Relaxed structures: InAl2As3

In InAl2As3, every As atom was replaced by P or Sb. Each began in the structure of InAl2As3, and the atoms and the lattice relaxed within its symmetry.

InAl2P3 (I-4m2), relaxed in LDA (VASP):
{"group": "I-4m2", "cell": {"a": 3.94, "c": 16.685}, "sites": [["Al", "4e", 0, 0, 0.1705], ["In", "2b", 0, 0, 0.5], ["P", "2c", 0, 0.5, 0.25], ["P", "4f", 0, 0.5, 0.5924]]}

InAl2Sb3 (I-4m2), relaxed in LDA (VASP):
{"group": "I-4m2", "cell": {"a": 4.415, "c": 18.67}, "sites": [["Al", "4e", 0, 0, 0.1695], ["In", "2b", 0, 0, 0.5], ["Sb", "2c", 0, 0.5, 0.25], ["Sb", "4f", 0, 0.5, 0.5899]]}

InAl2P3 (I-4m2), held on the lattice of InAl2As3, relaxed in LDA (VASP):
{"group": "I-4m2", "cell": {"a": 4.084, "c": 17.284}, "sites": [["Al", "4e", 0, 0, 0.1703], ["In", "2b", 0, 0, 0.5], ["P", "2c", 0, 0.5, 0.25], ["P", "4f", 0, 0.5, 0.592]]}
